Relaxed structures from a DFT study of Ti on La's site in La2O3 (P-3m1)

They can include metastable forms and reference structures, such as a clean host or a free molecule. Learned potentials proposed many of the starting structures, and made any amorphous part.

A periodic cell (La23O36Ti, charge +1), relaxed in r2SCAN:
60
Lattice="7.8705 0 -6.1266 -3.9353 6.8161 -6.1266 3.9353 6.8161 6.1266" pbc="T T T"
O 5.928 5.78 -8.412
O 1.916 5.784 -8.309
O 3.933 9.086 -8.17
La 3.948 4.557 -7.635
La 5.934 7.89 -7.49
La 1.892 7.952 -7.486
O 5.694 3.648 -6.263
O 7.768 13.33 -6.264
O 2.022 3.426 -6.138
O 7.788 6.686 -6.091
O 3.987 6.8 -6.126
O -0.073 6.943 -6.091
O 1.929 10.184 -6.128
O 5.889 10.274 -6.123
La 3.974 2.324 -4.677
La -2.033 5.689 -4.676
La 5.911 5.608 -4.614
La 1.957 5.668 -4.589
La -0.065 9.107 -4.616
La 3.936 9.087 -4.599
La 7.891 9.089 -4.592
La 5.963 12.538 -4.615
O 6.271 1.371 -4.04
O 7.889 4.106 -4.042
O -0.042 4.547 -4.007
O 5.902 7.936 -3.975
O 1.959 7.963 -3.973
O -2.355 8.152 -4.044
O 3.951 11.363 -3.977
Ti 7.871 2.271 -3.882
O 3.924 4.553 -3.939
O 7.872 11.347 -3.936
O 4.009 2.204 -2.286
O 9.742 5.652 -2.284
O 0.003 2.271 -2.187
O 1.922 5.691 -2.188
O 6.028 5.676 -2.181
O -0.063 8.987 -2.18
O 7.887 9.044 -2.191
O 3.938 9.089 -2.16
O 2 12.529 -2.191
La 1.987 1.189 -1.509
La -0.055 4.528 -1.512
La 3.95 4.533 -1.516
La 1.964 7.937 -1.533
La 9.881 7.912 -1.51
La 5.921 7.955 -1.533
La -0.017 11.36 -1.506
La 3.93 11.375 -1.54
La 7.911 4.602 -1.36
O 2.289 3.475 -0.141
O 3.927 6.761 -0.01
O 8.026 6.812 0.036
O 1.931 10.262 -0.014
La 1.991 5.623 1.452
La 5.898 5.696 1.537
La 3.937 9.086 1.471
O 1.985 7.914 2.12
O 5.929 7.986 2.121
O 3.947 4.545 2.189

A periodic cell (La23O36Ti, charge -1), relaxed in r2SCAN:
60
Lattice="7.8705 0 -6.1266 -3.9353 6.8161 -6.1266 3.9353 6.8161 6.1266" pbc="T T T"
O 3.957 9.098 -8.529
O 5.911 5.739 -8.353
O 1.958 5.717 -8.291
La 3.944 4.564 -7.657
La 1.982 7.997 -7.733
La 5.901 8.002 -7.684
O 5.674 3.626 -6.275
O 3.967 6.903 -6.164
O 2.084 10.191 -6.189
O 5.869 10.161 -6.236
O 1.942 3.438 -6.1
O -0.024 6.778 -6.078
O 7.865 6.798 -6.083
La 3.93 2.319 -4.576
La -1.993 5.663 -4.65
La 1.926 5.665 -4.588
La 5.898 5.673 -4.644
La 0.025 9.084 -4.607
La 3.95 9.073 -4.631
La 7.894 9.065 -4.612
La 5.947 12.569 -4.624
Ti 8.601 2.699 -4.261
O -2.04 7.974 -4.062
O 5.72 1.1 -3.952
O 7.849 4.484 -4.024
O 5.914 7.944 -3.959
O 7.86 11.333 -3.966
O 3.999 11.357 -3.993
O -0.015 4.537 -3.914
O 3.922 4.596 -3.899
O 1.995 7.911 -3.942
O 5.939 5.669 -2.185
O 9.821 5.768 -2.194
O 0.075 9.011 -2.201
O 3.95 9.087 -2.176
O 7.881 9.072 -2.183
O 2.014 12.485 -2.204
O 0 2.276 -2.13
O 1.952 5.618 -2.069
O 3.863 2.326 -2.034
La -0.029 11.344 -1.585
La 7.928 4.518 -1.536
La 4 4.599 -1.491
La 2.005 7.924 -1.492
La 5.932 7.951 -1.519
La 3.96 11.359 -1.531
La 1.902 1.079 -1.432
La -0.088 4.533 -1.438
La 9.856 7.994 -1.418
O 0.03 13.316 -0.17
O 3.985 6.832 -0.04
O 7.847 6.84 -0.034
O 1.991 10.198 0.016
O 1.785 3.319 0.312
La 1.996 5.685 1.545
La 5.993 5.722 1.503
La 3.946 9.105 1.537
O 4.036 4.574 2.064
O 1.991 7.974 2.188
O 5.91 7.971 2.21

A periodic cell (La23O36Ti, charge -1, atomic moments summing to 1.6 μB), relaxed in r2SCAN:
60
Lattice="7.8705 0 -6.1266 -3.9353 6.8161 -6.1266 3.9353 6.8161 6.1266" pbc="T T T"
O 5.951 5.723 -8.351
O 1.914 5.712 -8.319
O 3.917 9.101 -7.774
La 3.952 4.544 -7.642
La 1.911 7.937 -7.595
La 5.924 7.909 -7.604
O 5.69 3.545 -6.266
O 3.959 6.64 -6.097
O 7.861 6.683 -6.091
O -0.083 6.873 -6.103
O 6.046 10.342 -6.082
La 3.939 9.09 -4.741
La 3.999 2.253 -4.619
La 5.908 5.596 -4.629
La -1.977 5.737 -4.627
La 1.97 5.662 -4.628
La -0.062 9.131 -4.628
La 7.886 9.097 -4.628
La 5.977 12.538 -4.627
O 5.889 7.944 -4.064
O 1.971 7.971 -4.062
O 3.95 11.352 -4.062
O 6.139 1.275 -3.959
O -0.013 4.535 -3.985
O -2.188 8.077 -3.992
O 7.874 4.26 -3.938
O 3.919 4.506 -3.942
O 7.915 11.362 -3.939
Ti 7.886 2.253 -3.835
O 3.937 9.088 -2.273
O 3.947 2.213 -2.212
O 0.004 2.268 -2.162
O 1.938 5.714 -2.228
O 5.962 5.708 -2.191
O 9.781 5.703 -2.215
O -0.008 9.019 -2.182
O 7.863 9.046 -2.228
O 2.009 12.512 -2.218
La 1.994 7.952 -1.571
La 5.896 7.975 -1.573
La 3.92 11.34 -1.574
La 1.949 1.148 -1.48
La 0.002 4.519 -1.487
La 3.928 4.537 -1.514
La 7.892 4.603 -1.457
La 9.861 7.968 -1.482
La -0.009 11.371 -1.51
O 2.182 3.544 -0.135
O 3.943 6.85 -0.055
O 2.002 10.206 -0.06
O 5.875 10.199 -0.06
O -0.008 13.38 -0.131
O 7.976 6.875 0.033
O 5.727 3.493 0.055
La 1.919 5.627 1.508
La 5.883 5.686 1.505
La 3.938 9.084 1.49
O 1.98 7.932 2.142
O 3.91 4.574 2.199
O 5.912 7.971 2.152

A periodic cell (La23O36Ti, charge -3), relaxed in r2SCAN:
60
Lattice="7.8705 0 -6.1266 -3.9353 6.8161 -6.1266 3.9353 6.8161 6.1266" pbc="T T T"
O 1.857 5.8 -8.355
O 6.015 5.792 -8.365
La 3.951 4.626 -7.626
La 5.851 7.948 -7.645
La 2.088 8.076 -7.595
O 4.042 9.215 -7.02
O 5.741 3.769 -6.294
O 4 6.562 -6.054
O 7.911 6.646 -6.049
O -0.231 6.867 -6.002
O 6.328 10.387 -5.979
O 6.159 1.259 -4.934
La 5.894 5.573 -4.655
La 1.927 5.684 -4.661
La -0.094 9.143 -4.684
La 3.986 9.065 -4.654
La 3.983 2.292 -4.646
La -2.009 5.794 -4.606
La 7.916 9.097 -4.589
La 6.052 12.467 -4.648
Ti 7.654 2.19 -4.191
O 1.968 7.993 -4.081
O 3.992 11.335 -4.068
O 7.976 4.13 -4.002
O -0.034 4.503 -3.986
O 3.828 4.497 -3.984
O 5.933 7.956 -3.997
O -2.338 8.276 -3.99
O 7.948 11.328 -3.852
O 3.969 2.085 -2.298
O 1.914 5.726 -2.258
O 5.914 5.743 -2.264
O 2.047 12.487 -2.282
O -0.03 8.975 -2.249
O 3.928 9.09 -2.164
O -0.024 2.237 -2.149
O 9.766 5.687 -2.15
O 7.911 9.051 -2.115
La 3.934 4.492 -1.583
La 1.968 7.938 -1.567
La 3.95 11.368 -1.581
La 1.965 1.117 -1.517
La -0.006 4.51 -1.486
La 7.785 4.588 -1.512
La 5.925 7.956 -1.523
La 0.033 11.325 -1.515
La 9.858 7.941 -1.385
O 2.25 3.504 -0.235
O 7.708 6.771 -0.067
O 1.947 10.14 -0.06
O 5.866 10.296 -0.079
O 0.213 13.245 -0.138
O 5.59 3.588 0.017
O 3.914 6.815 -0.039
La 1.932 5.621 1.524
La 5.884 5.674 1.458
La 3.903 9.074 1.492
O 5.879 7.99 2.104
O 3.888 4.564 2.201
O 1.998 7.9 2.171

A periodic cell (La23O36Ti, charge -3, atomic moments summing to 1.1 μB), relaxed in r2SCAN:
60
Lattice="7.8705 0 -6.1266 -3.9353 6.8161 -6.1266 3.9353 6.8161 6.1266" pbc="T T T"
O 6.001 5.809 -8.386
O 1.875 5.78 -8.349
La 3.959 4.607 -7.65
La 5.774 8.009 -7.715
La 2.043 8.028 -7.59
O 3.931 9.152 -6.898
O 5.735 3.737 -6.331
O 1.962 3.457 -6.169
O -0.155 6.849 -6.063
O 3.963 6.51 -6.046
O 6.26 10.389 -6.023
O 6.147 1.287 -4.753
La 3.967 2.281 -4.658
La 5.896 5.587 -4.676
La 1.953 5.668 -4.653
La -0.071 9.161 -4.687
La 6.015 12.491 -4.653
La -2.011 5.776 -4.634
La 3.98 9.065 -4.601
La 7.909 9.09 -4.61
Ti 7.79 2.252 -4.228
O 7.932 4.197 -4.105
O 1.967 7.984 -4.057
O -2.28 8.196 -4.134
O -0.037 4.51 -4
O 3.871 4.494 -3.966
O 5.937 7.94 -3.993
O 3.982 11.332 -4.02
O 7.935 11.329 -3.891
O 3.985 2.121 -2.29
O 1.92 5.721 -2.255
O 5.957 5.708 -2.268
O -0.052 8.977 -2.253
O 2.041 12.497 -2.251
O -0.012 2.255 -2.155
O 9.746 5.712 -2.179
O 7.912 9.035 -2.128
O 3.936 9.073 -2.105
La 3.94 4.512 -1.566
La 1.937 7.938 -1.559
La 3.941 11.371 -1.554
La 1.968 1.129 -1.503
La -0.017 4.534 -1.491
La 7.834 4.505 -1.55
La 5.947 7.923 -1.525
La 0.001 11.335 -1.518
La 9.885 7.953 -1.367
O 2.259 3.522 -0.216
O 0.136 13.282 -0.162
O 1.929 10.163 -0.06
O 3.93 6.785 -0.025
O 7.749 6.763 -0.03
O 5.55 3.588 0.054
O 0.077 6.686 0.064
La 1.952 5.651 1.503
La 5.892 5.67 1.472
La 3.916 9.078 1.487
O 5.884 7.987 2.125
O 3.893 4.576 2.22
O 2.009 7.93 2.163

A periodic cell (La23O36Ti, atomic moments summing to 0.9 μB), relaxed in r2SCAN:
60
Lattice="7.8705 0 -6.1266 -3.9353 6.8161 -6.1266 3.9353 6.8161 6.1266" pbc="T T T"
O 5.928 5.739 -8.372
O 1.92 5.757 -8.309
O 3.941 9.077 -8.138
La 3.941 4.545 -7.638
La 5.902 7.91 -7.581
La 1.927 7.962 -7.538
O 5.703 3.592 -6.245
O 1.998 3.421 -6.146
O 7.832 6.698 -6.084
O 3.96 6.762 -6.113
O -0.059 6.9 -6.093
O 5.915 10.284 -6.102
La 3.979 2.296 -4.645
La 5.925 5.614 -4.623
La -2.013 5.733 -4.64
La 1.959 5.671 -4.594
La -0.087 9.101 -4.606
La 3.937 9.089 -4.616
La 7.886 9.083 -4.606
La 5.951 12.528 -4.62
O 6.19 1.301 -4.004
Ti 7.817 2.276 -4.012
O 7.912 4.215 -4.016
O -0.032 4.548 -3.992
O 5.897 7.939 -3.992
O 1.956 7.97 -3.989
O -2.232 8.099 -4.009
O 3.941 11.36 -3.984
O 3.93 4.545 -3.934
O 7.882 11.35 -3.943
O 3.985 2.208 -2.252
O -0.002 2.276 -2.166
O 1.933 5.699 -2.188
O 6.007 5.681 -2.189
O 9.768 5.667 -2.248
O -0.04 9.011 -2.164
O 7.88 9.047 -2.2
O 3.94 9.089 -2.18
O 2 12.529 -2.189
La 1.97 1.183 -1.491
La -0.028 4.531 -1.501
La 3.946 4.533 -1.51
La 1.97 7.946 -1.538
La 9.87 7.925 -1.502
La 5.914 7.954 -1.542
La -0.004 11.366 -1.51
La 3.926 11.37 -1.537
La 7.899 4.559 -1.435
O 2.237 3.481 -0.147
O -0.07 13.363 -0.13
O 5.858 3.409 -0.009
O 3.953 6.797 -0.031
O 7.991 6.843 0.046
O 1.955 10.231 -0.032
La 1.96 5.624 1.483
La 5.896 5.7 1.532
La 3.934 9.094 1.495
O 1.985 7.921 2.127
O 5.914 7.986 2.136
O 3.941 4.55 2.184

A periodic cell (La23O36Ti, charge -5), relaxed in r2SCAN:
60
Lattice="7.8705 0 -6.1266 -3.9353 6.8161 -6.1266 3.9353 6.8161 6.1266" pbc="T T T"
O 1.868 5.716 -8.348
O 6.04 5.772 -8.299
La 3.952 4.617 -7.651
La 2.095 8.008 -7.691
La 5.777 8.044 -7.716
O 3.923 9.098 -6.839
O 5.61 3.614 -6.276
O -0.15 6.697 -6.055
O 3.913 6.452 -6.031
O 6.265 10.361 -6.029
La -0.076 9.199 -4.663
La 4.021 2.276 -4.57
La 5.853 5.541 -4.643
La 1.925 5.672 -4.647
La -2.02 5.772 -4.57
La 3.955 9.075 -4.586
La 7.905 9.056 -4.627
La 6.051 12.511 -4.634
O 6.175 1.273 -4.482
O -2.224 8.146 -4.353
O 7.879 4.247 -4.338
Ti 7.853 2.272 -4.142
O 5.913 7.918 -4.018
O 1.95 7.977 -4.05
O 3.979 11.355 -4.037
O -0.036 4.493 -3.909
O 3.829 4.513 -3.922
O 7.952 11.288 -3.902
O -0.004 8.974 -2.256
O 3.933 2.122 -2.169
O 1.925 5.722 -2.225
O 5.978 5.744 -2.235
O 9.71 5.746 -2.155
O 7.868 9.043 -2.184
O 2.024 12.501 -2.216
O 3.94 9.079 -2.118
O 0 2.271 -2.042
La 7.838 4.407 -1.585
La 3.977 4.507 -1.54
La 1.945 7.938 -1.529
La 5.938 7.946 -1.51
La -0.05 11.327 -1.528
La 3.927 11.373 -1.526
La 1.956 1.099 -1.411
La 0.031 4.545 -1.404
La 9.827 7.972 -1.37
O 2.267 3.612 -0.159
O 0.05 13.254 -0.147
O 3.983 6.842 -0.008
O 1.956 10.126 -0.036
O 5.832 10.265 -0.021
O 5.584 3.633 0.083
O 0.2 6.768 0.075
O 7.797 6.982 0.052
La 5.92 5.708 1.488
La 1.942 5.623 1.552
La 3.931 9.084 1.552
O 3.953 4.629 2.217
O 2.029 7.953 2.245
O 5.873 7.999 2.218

A periodic cell (La23O36Ti, charge -4, atomic moments summing to 0.6 μB), relaxed in r2SCAN:
60
Lattice="7.8705 0 -6.1266 -3.9353 6.8161 -6.1266 3.9353 6.8161 6.1266" pbc="T T T"
O 1.856 5.748 -8.342
O 6.032 5.808 -8.345
La 5.785 8.011 -7.711
La 3.965 4.628 -7.65
La 2.078 8.041 -7.645
O 3.947 9.163 -6.907
O 5.725 3.714 -6.311
O 3.981 6.511 -6.055
O -0.208 6.801 -6.037
O 6.298 10.356 -6.018
O 6.133 1.248 -4.774
La 5.891 5.549 -4.66
La 1.925 5.679 -4.681
La -0.067 9.17 -4.711
La 3.996 2.284 -4.626
La -2.028 5.817 -4.593
La 3.991 9.058 -4.619
La 7.915 9.069 -4.608
La 6.048 12.484 -4.638
Ti 7.742 2.234 -4.186
O 7.969 4.203 -4.129
O 1.961 7.989 -4.094
O -2.262 8.254 -4.149
O -0.048 4.505 -3.976
O 3.83 4.509 -3.985
O 5.94 7.929 -3.999
O 3.985 11.332 -4.044
O 7.96 11.298 -3.887
O 3.938 2.108 -2.253
O 1.919 5.729 -2.28
O 5.941 5.741 -2.261
O -0.039 8.983 -2.286
O 2.034 12.488 -2.262
O 9.752 5.699 -2.155
O -0.012 2.253 -2.113
O 7.904 9.045 -2.128
O 3.93 9.072 -2.139
La 3.949 4.502 -1.591
La 7.802 4.502 -1.568
La 1.936 7.939 -1.571
La 3.932 11.36 -1.559
La 1.96 1.103 -1.498
La 0.013 4.531 -1.475
La 5.939 7.945 -1.516
La 0.004 11.322 -1.519
La 9.857 7.95 -1.362
O 2.246 3.587 -0.213
O 0.151 13.262 -0.152
O 1.934 10.107 -0.081
O 5.849 10.271 -0.052
O 5.568 3.632 0.037
O 3.931 6.817 -0.02
O 7.726 6.817 -0.035
O 0.132 6.711 0.063
La 1.957 5.644 1.512
La 5.902 5.678 1.458
La 3.914 9.081 1.508
O 5.873 7.986 2.143
O 3.905 4.576 2.213
O 2.018 7.929 2.207

A periodic cell (La23O36Ti, charge -2, atomic moments summing to 0.5 μB), relaxed in r2SCAN:
60
Lattice="7.8705 0 -6.1266 -3.9353 6.8161 -6.1266 3.9353 6.8161 6.1266" pbc="T T T"
O 1.883 5.828 -8.361
O 5.988 5.8 -8.38
La 3.95 4.604 -7.627
La 5.868 7.946 -7.62
La 2.048 8.053 -7.544
O 4.022 9.189 -7.034
O 5.744 3.764 -6.306
O 1.954 3.471 -6.196
O 3.978 6.553 -6.051
O 7.894 6.659 -6.058
O -0.191 6.889 -6.03
O 6.303 10.393 -5.989
O 6.155 1.276 -4.889
La 3.95 2.285 -4.671
La 5.89 5.594 -4.663
La -0.096 9.144 -4.67
La 6.031 12.466 -4.665
La 1.944 5.673 -4.64
La -1.999 5.775 -4.629
La 3.976 9.066 -4.649
La 7.913 9.108 -4.589
Ti 7.688 2.202 -4.232
O 1.967 7.991 -4.071
O 3.993 11.334 -4.061
O 7.934 4.126 -3.992
O -0.033 4.512 -3.994
O 3.861 4.487 -3.969
O 5.927 7.953 -4.003
O -2.358 8.239 -3.968
O 7.934 11.354 -3.861
O 4.015 2.107 -2.315
O 5.932 5.706 -2.266
O 2.054 12.492 -2.277
O -0.02 2.243 -2.165
O 1.916 5.723 -2.246
O 9.761 5.688 -2.162
O -0.039 8.976 -2.238
O 3.934 9.093 -2.155
O 7.913 9.046 -2.122
La 3.923 4.505 -1.563
La 1.968 7.941 -1.565
La 3.956 11.374 -1.583
La 1.971 1.13 -1.522
La -0.02 4.518 -1.494
La 7.815 4.587 -1.492
La 5.929 7.938 -1.535
La 0.037 11.336 -1.514
La 9.872 7.946 -1.398
O 2.252 3.488 -0.219
O 7.723 6.758 -0.063
O 0.202 13.265 -0.146
O 5.58 3.553 0.024
O 3.916 6.802 -0.043
O 1.946 10.166 -0.047
La 1.934 5.626 1.518
La 5.882 5.671 1.464
La 3.902 9.078 1.485
O 5.884 7.99 2.105
O 3.887 4.567 2.205
O 1.997 7.899 2.158

A periodic cell (La23O36Ti, charge -3), relaxed in r2SCAN:
60
Lattice="7.8705 0 -6.1266 -3.9353 6.8161 -6.1266 3.9353 6.8161 6.1266" pbc="T T T"
O 1.911 5.775 -8.336
O 5.966 5.783 -8.297
La 2.062 8.105 -7.731
La 3.926 4.578 -7.592
La 5.928 7.98 -7.573
O 3.995 9.114 -6.94
O 5.651 3.586 -6.16
O 3.984 6.485 -6.014
O -0.278 6.909 -5.976
O 6.319 10.333 -6.042
La -0.093 9.165 -4.7
La 5.978 12.453 -4.672
La 4.093 2.273 -4.593
La 5.859 5.53 -4.582
La 1.928 5.684 -4.636
La -2.029 5.821 -4.584
La 3.943 9.03 -4.625
La 7.903 9.111 -4.587
O 6.252 1.131 -4.158
Ti 7.714 2.395 -4.231
O 8.033 4.312 -4.194
O -0.068 4.55 -3.959
O 5.918 7.945 -3.967
O 1.941 7.973 -4.04
O 3.969 11.314 -4.04
O 3.788 4.514 -3.935
O -2.445 8.222 -3.929
O 7.932 11.376 -3.856
O -0.045 9.011 -2.286
O 2.057 12.524 -2.267
O 3.935 2.102 -2.229
O -0.01 2.298 -2.177
O 1.893 5.714 -2.205
O 9.764 5.682 -2.222
O 5.985 5.787 -2.161
O 7.898 9.05 -2.135
O 3.93 9.09 -2.13
La 3.98 4.492 -1.559
La 7.817 4.46 -1.609
La 3.951 11.363 -1.561
La 1.934 1.141 -1.501
La 1.933 7.955 -1.544
La 5.922 7.988 -1.504
La 0.031 11.352 -1.528
La 0.004 4.53 -1.443
La 9.876 7.92 -1.446
O 2.29 3.528 -0.183
O 0.059 13.282 -0.161
O 1.938 10.186 -0.07
O 5.837 10.316 -0.084
O 0.049 6.85 -0.014
O 3.93 6.834 -0.004
O 5.582 3.547 0.06
O 7.974 6.869 0.058
La 2.012 5.693 1.475
La 5.914 5.693 1.455
La 3.933 9.113 1.488
O 5.9 8.004 2.099
O 3.936 4.603 2.192
O 2.018 7.962 2.198

A periodic cell (La47O72Ti, charge +1), relaxed in r2SCAN:
120
Lattice="-11.8058 -6.8161 0 0 -13.6322 0 -7.8705 0 12.2532" pbc="T T T"
O -5.941 -17.048 0.014
O -7.904 -13.66 0.013
O -9.843 -10.181 0.013
O -5.862 -10.241 0.014
O -3.908 -6.846 0.015
O -1.955 -3.372 0.013
O -11.808 -13.786 0.082
O -3.802 -13.559 0.082
O -8.001 -6.739 0.083
La -9.823 -14.821 1.48
La -5.889 -14.762 1.512
La -11.805 -11.376 1.512
La -7.871 -11.361 1.496
La -3.898 -11.323 1.479
La -1.981 -8.008 1.475
La -9.89 -7.938 1.478
La -5.914 -7.945 1.512
La -7.911 -4.503 1.474
La -3.935 -4.545 1.492
La -1.913 -1.122 1.474
O -11.801 -16.335 2.103
O -9.835 -12.524 2.145
O -5.881 -12.482 2.144
O -1.597 -12.279 2.103
O -7.894 -9.076 2.145
O -5.923 -5.665 2.143
O -1.97 -5.706 2.144
O -10.211 -5.468 2.102
O -3.912 -2.263 2.144
Ti -11.805 -18.177 2.24
O -7.848 -15.89 2.208
O -11.804 -9.114 2.206
O -3.957 -9.078 2.208
O -13.708 -14.803 3.907
O -9.9 -14.801 3.912
O -7.871 -11.359 3.93
O -3.876 -11.399 3.911
O -13.776 -7.878 3.907
O -9.835 -7.881 3.91
O -7.933 -4.583 3.906
O -3.935 -4.543 3.928
O -5.889 -14.761 3.955
O -11.805 -11.376 3.955
O -5.916 -7.944 3.954
O -11.806 -18.176 4.074
La -7.872 -15.909 4.615
La -13.782 -12.51 4.583
La -9.829 -12.508 4.588
La -5.897 -12.483 4.586
La -11.808 -9.084 4.614
La -7.884 -9.088 4.588
La -3.93 -9.088 4.615
La -5.91 -5.666 4.583
La -3.918 -2.272 4.583
La -13.826 -19.342 4.752
La -11.805 -15.844 4.752
La -9.786 -5.71 4.751
O -15.698 -20.42 6.104
O -13.768 -17.04 6.113
O -11.804 -13.684 6.106
O -7.893 -13.648 6.086
O -13.779 -10.191 6.076
O -9.842 -10.198 6.085
O -5.879 -10.236 6.085
O -11.808 -6.812 6.114
O -7.916 -6.791 6.105
O -3.902 -6.828 6.076
O -9.84 -3.414 6.113
O -5.93 -3.431 6.076
La -15.74 -11.361 7.603
La -11.796 -11.362 7.631
La -7.871 -11.36 7.635
La -5.911 -7.96 7.63
La -5.907 -1.128 7.63
La -15.763 -18.174 7.66
La -13.78 -14.755 7.663
La -9.826 -14.753 7.66
La -13.782 -7.964 7.664
La -9.831 -7.971 7.659
La -11.806 -4.545 7.671
La -7.854 -4.546 7.664
O -15.741 -15.893 8.279
O -11.809 -15.912 8.284
O -13.78 -12.48 8.27
O -9.828 -12.481 8.284
O -5.923 -12.496 8.285
O -15.752 -9.103 8.27
O -11.816 -9.093 8.279
O -7.863 -9.106 8.285
O -13.768 -5.679 8.284
O -9.842 -5.675 8.284
O -5.883 -5.683 8.271
O -7.862 -2.279 8.279
O -17.735 -14.75 10.046
O -11.809 -11.39 10.045
O -17.682 -7.94 10.046
O -15.741 -18.205 10.057
O -9.865 -14.755 10.056
O -13.722 -14.729 10.107
O -15.74 -11.36 10.086
O -7.871 -11.361 10.118
O -13.834 -7.926 10.108
O -9.813 -7.936 10.055
O -7.862 -4.609 10.107
O -11.806 -4.546 10.111
La -15.747 -15.901 10.739
La -11.785 -15.899 10.743
La -17.685 -12.521 10.733
La -13.762 -12.464 10.732
La -15.775 -9.095 10.733
La -11.805 -9.093 10.74
La -13.791 -5.664 10.744
La -9.843 -5.702 10.745
La -7.867 -2.271 10.74
La -17.73 -19.306 10.785
La -9.822 -12.483 10.784
La -7.868 -9.109 10.784
O -10.085 -10.077 12.15
O -7.877 -0.287 12.15
O -17.457 -16.9 12.151

A periodic cell (La47O72Ti, charge -1), relaxed in r2SCAN:
120
Lattice="-11.8058 -6.8161 0 0 -13.6322 0 -7.8705 0 12.2532" pbc="T T T"
O -9.84 -10.229 0.013
O -7.91 -6.822 0.03
O -3.957 -6.788 0
O -0.021 -6.822 0.032
O -10.04 -17.138 0.324
La -9.807 -14.758 1.547
La -5.844 -14.722 1.518
La -11.8 -11.358 1.516
La -7.861 -11.328 1.509
La -3.891 -11.308 1.507
La -9.874 -7.945 1.511
La -5.928 -7.936 1.519
La -1.991 -7.95 1.512
La -3.928 -4.529 1.508
La -1.92 -1.083 1.515
La -7.867 -4.503 1.555
Ti -11.094 -17.744 1.898
O -11.832 -15.954 2.116
O -7.788 -15.847 2.15
O -9.92 -5.651 2.12
O -2.108 -12.552 2.157
O -9.826 -12.468 2.171
O -5.885 -12.458 2.168
O -11.801 -9.101 2.22
O -7.892 -9.068 2.188
O -3.955 -9.039 2.211
O -5.894 -5.667 2.17
O -1.969 -5.664 2.178
O -3.901 -2.257 2.172
O -11.778 -18.134 3.772
O -13.742 -14.759 3.962
O -5.894 -14.753 3.983
O -9.823 -14.683 3.965
O -11.801 -11.345 3.973
O -7.852 -11.329 3.964
O -3.942 -11.308 3.985
O -13.755 -7.936 3.998
O -9.847 -7.9 3.974
O -5.914 -7.945 3.974
O -7.813 -4.564 3.972
O -3.926 -4.529 3.962
La -13.748 -19.261 4.515
La -11.764 -15.899 4.604
La -7.897 -15.911 4.593
La -13.759 -12.482 4.618
La -5.893 -12.476 4.617
La -9.82 -12.449 4.632
La -11.804 -9.068 4.641
La -7.884 -9.058 4.628
La -3.921 -9.055 4.637
La -5.875 -5.682 4.636
La -9.848 -5.613 4.611
La -3.92 -2.26 4.618
O -13.706 -17.026 6.097
O -9.874 -17.038 6.061
O -15.722 -13.637 6.118
O -11.796 -13.609 6.148
O -7.873 -13.602 6.144
O -13.782 -10.219 6.115
O -9.825 -10.195 6.123
O -11.812 -6.696 6.104
O -5.904 -3.433 6.144
O -3.965 -13.598 6.156
O -5.906 -10.204 6.187
O -7.861 -6.823 6.167
La -13.758 -14.753 7.617
La -9.845 -14.726 7.644
La -15.748 -11.359 7.636
La -11.81 -11.342 7.646
La -13.805 -7.903 7.618
La -9.831 -7.914 7.638
La -7.852 -4.559 7.64
La -11.841 -4.531 7.637
La -5.917 -1.133 7.621
La -15.792 -18.179 7.665
La -7.875 -11.345 7.673
La -5.926 -7.99 7.688
O -11.826 -9.046 8.24
O -15.722 -15.9 8.316
O -11.803 -15.886 8.29
O -13.779 -12.487 8.286
O -9.841 -12.464 8.321
O -5.928 -12.497 8.337
O -15.738 -9.088 8.265
O -7.898 -9.083 8.344
O -5.89 -5.725 8.316
O -13.828 -5.635 8.328
O -9.849 -5.636 8.279
O -7.893 -2.28 8.259
O -17.698 -7.959 10.041
O -9.847 -7.901 10.046
O -13.774 -14.754 10.064
O -9.863 -14.738 10.061
O -15.754 -11.359 10.075
O -11.823 -11.351 10.06
O -7.895 -11.356 10.126
O -13.833 -7.899 10.057
O -7.854 -4.593 10.069
O -11.837 -4.532 10.081
O -15.826 -18.149 10.182
O -17.726 -14.835 10.179
La -15.684 -15.867 10.744
La -11.793 -15.887 10.742
La -13.766 -12.475 10.74
La -15.754 -9.084 10.732
La -11.829 -9.053 10.718
La -9.858 -5.649 10.738
La -7.881 -2.274 10.727
La -17.793 -19.367 10.829
La -17.71 -12.52 10.762
La -9.849 -12.475 10.816
La -7.973 -9.105 10.836
La -13.81 -5.651 10.765
O -10.094 -10.011 12.1
O -7.847 -0.296 12.109
O -13.768 -17.009 12.242
O -15.722 -13.618 12.237
O -11.827 -13.624 12.195
O -13.825 -10.18 12.236
O -9.844 -3.437 12.213
